Relaxed structures: PtNiSi2

Films of PtNiSi2 were cut with (010) or (100) faces. Each has the bulk's composition, and bare surfaces. Indices refer to the conventional cell of the ordered crystal (Pmn21). The in-plane lattice was held at the bulk's, and all atoms relaxed.

The (010) surface of PtNiSi2 (Pmn21), 10.8 Å film, relaxed in PBE (VASP):
16
Lattice="5.8372 0 0 0 3.5217 0 0 0 22.9613" pbc="T T F"
Si 3.518 2.641 6.629
Pt 1.165 2.641 7.398
Ni 4.69 0.88 7.525
Si 2.433 0.88 8.285
Si 5.39 2.641 9.16
Pt 3.943 0.88 10.15
Ni 1.754 2.641 10.16
Si 0.455 0.88 11.044
Si 3.374 2.641 11.917
Ni 4.673 0.88 12.802
Pt 1.025 2.641 12.811
Si 2.472 0.88 13.802
Si 5.351 2.641 14.677
Ni 1.771 2.641 15.436
Pt 4.083 0.88 15.563
Si 0.599 0.88 16.332

The (100) surface of PtNiSi2 (Pmn21), 10.6 Å film, relaxed in PBE (VASP):
24
Lattice="5.4012 0 0 0 5.8372 0 0 0 21.8011" pbc="T T F"
Si 2.234 5.514 6.5
Pt 4.126 1.077 6.614
Si 4.991 3.333 6.571
Ni 1.377 1.783 6.776
Si 3.093 2.446 8.227
Pt 1.333 4.036 8.237
Si 0.372 0.479 8.284
Ni 4.04 4.672 8.304
Pt 4.086 1.105 10.047
Ni 1.367 1.78 10.041
Si 5 3.417 9.999
Si 2.313 5.382 9.999
Si 0.401 0.498 11.802
Si 3.088 2.463 11.802
Pt 1.315 4.024 11.754
Ni 4.034 4.698 11.76
Ni 1.361 1.753 13.497
Si 5.029 3.397 13.517
Pt 4.068 1.117 13.565
Si 2.308 5.365 13.575
Ni 4.024 4.702 15.025
Si 0.41 0.414 15.23
Pt 1.275 3.995 15.187
Si 3.167 2.596 15.301
